Computed properties of Sc3Au2Zn3 (P-62m)

Sc3Au2Zn3 was derived from Sc3Pd2Zn3 (P-62m) by replacing Pd by Au.

How was it computed?
The geometry is from r2SCAN (our DFT code, 500 eV cutoff) under symmetry constraints. Values from the hybrid HSE06 (our DFT code) and PBEsol (our DFT code) follow a separate relaxation.

Computing times, on virtual CPUs of a shared AMD EPYC server
Method | k-points | One run
r2SCAN (our DFT code) | 6×6×10 | 82 s on 1 CPU
r2SCAN (GPAW) | 6×6×10 | not given
PBEsol (our DFT code) | 6×6×10 | 50 s on 1 CPU
r2SCAN+SOC (our DFT code) | 6×6×10 | 3.2 min on 2 CPUs
TM (VASP) | 6×6×10 | not given
HSE06 (our DFT code) | 5×5×8 | 1.8 min on 4 CPUs
HSE12s (our DFT code) | 5×5×8 | 97 s on 4 CPUs
One run is the wall time to compute the 8-atom cell from scratch, at fixed geometry with those k-points, plus any analysis of its bands, orbitals and charges, which differs between methods.

A machine-learned potential finds that this structure, once disturbed, distorts and gains at least 12 meV per atom. HSE06 tends to make a metal's bands too wide and its moments too large, so a GGA is often nearer to measurement. The density of states is a broadened average over interpolated bands, and can be 20% or more from the value at the Fermi level itself.

Where are the atoms?
data_Sc3Au2Zn3
_symmetry_space_group_name_H-M 'P-62m'
_symmetry_Int_Tables_number 189
_cell_length_a 7.027
_cell_length_b 7.027
_cell_length_c 3.523
_cell_angle_alpha 90
_cell_angle_beta 90
_cell_angle_gamma 120
loop_
_atom_site_label
_atom_site_fract_x
_atom_site_fract_y
_atom_site_fract_z
Sc1 0 0.3992 0
Zn1 0 0.7785 0.5
Au1 0.3333 0.6667 0.5

What is known of its stability?
At 0 K, PBEsol finds no imaginary vibration at the zone centre, though the machine-learned potential PET-OMAD-S finds it unstable, with imaginary vibration in a supercell of 32 atoms (down to 55i cm⁻¹).

What does the calculation predict?
Property | Method and value
Formation energy (eV/atom) | r2SCAN gives −0.548, HSE06 gives −0.526, PBEsol gives −0.513
Volume per atom (Å³) | r2SCAN gives 18.84, HSE06 gives 19.24, PBEsol gives 18.38
Bulk modulus (GPa) | PBEsol gives 93
Density of states at E_F (states/eV per atom) | r2SCAN gives 0.73, HSE06 gives 0.64, PBEsol gives 0.76
Highest phonon at Γ (cm⁻¹) | PBEsol gives 255

It has no band gap in r2SCAN. It has none in HSE06 or HSE12s either.